RbMoO3Cl (P21/m)

RbMoO3Cl was built from RbUO3Cl (P21/m) by replacing U by Mo.

r2SCAN: meta-GGA DFT (our DFT code), gave the structure
HSE06: hybrid DFT (our DFT code), at the r2SCAN geometry
MACE-MPA-0: machine-learned potential, relaxed for itself
HSE12: hybrid DFT (VASP), at the r2SCAN geometry

Computing times, on virtual CPUs of a shared AMD EPYC server
Method | k-points | One run
r2SCAN (our DFT code) | 4×7×4 | 1.7 min on 1 CPU
r2SCAN (VASP) | 4×7×4 | not given
TM (VASP) | 4×7×4 | not given
revTPSS (VASP) | 4×7×4 | not given
HSE12 (VASP) | 2×4×2 | not given
HSE06 (our DFT code) | 4×7×4 | 3.1 min on 12 CPUs
MACE-MPA-0 | n/a | under 1 s on 1 CPU
One run is the wall time to compute the 12-atom cell from scratch, at fixed geometry with those k-points, plus any analysis of its bands, orbitals and charges, which differs between methods.

An atom moved by 1.5 Å as the cell relaxed, so its bonds may not be those that it was built with. The cell's proportions changed by 66% as it relaxed. To within 0.02 Å, the relaxed crystal has the higher symmetry Cmcm. In a test of crystals so near a higher symmetry, about one in twenty had stopped over 1 meV per atom short of its minimum. HSE12 is a refit of the screened hybrid HSE06, with more exact exchange.

{"space_group": "P21/m (No. 11)", "abc_angstrom": [6.283, 3.832, 11.875], "angles": [90, 105.31, 90], "sites": [["O", "2e", 0.5321, 0.25, 0.564], ["O", "2e", 0.1763, 0.25, 0.2987], ["O", "2e", 0.6218, 0.25, 0.2985], ["Cl", "2e", 0.2995, 0.75, 0.0993], ["Rb", "2e", 0.1892, 0.25, 0.8782], ["Mo", "2e", 0.4399, 0.25, 0.3802]]}

Mo has 5 O at 1.68 to 2.11 Å.

At 0 K, MACE-MPA-0 finds it unstable, with imaginary vibration in a supercell of 48 atoms (down to 217i cm⁻¹).

Property | Method and value
Band gap (eV) | r2SCAN gives 0.12, HSE06 gives 0.74, HSE12 gives 1.13
Formation energy (eV/atom) | r2SCAN gives −1.963
Volume per atom (Å³) | r2SCAN gives 22.98, MACE-MPA-0 gives 24.14
Bulk modulus (GPa) | MACE-MPA-0 gives 22
Harmonic-mean hole mass (m_e) | HSE06 gives 2.02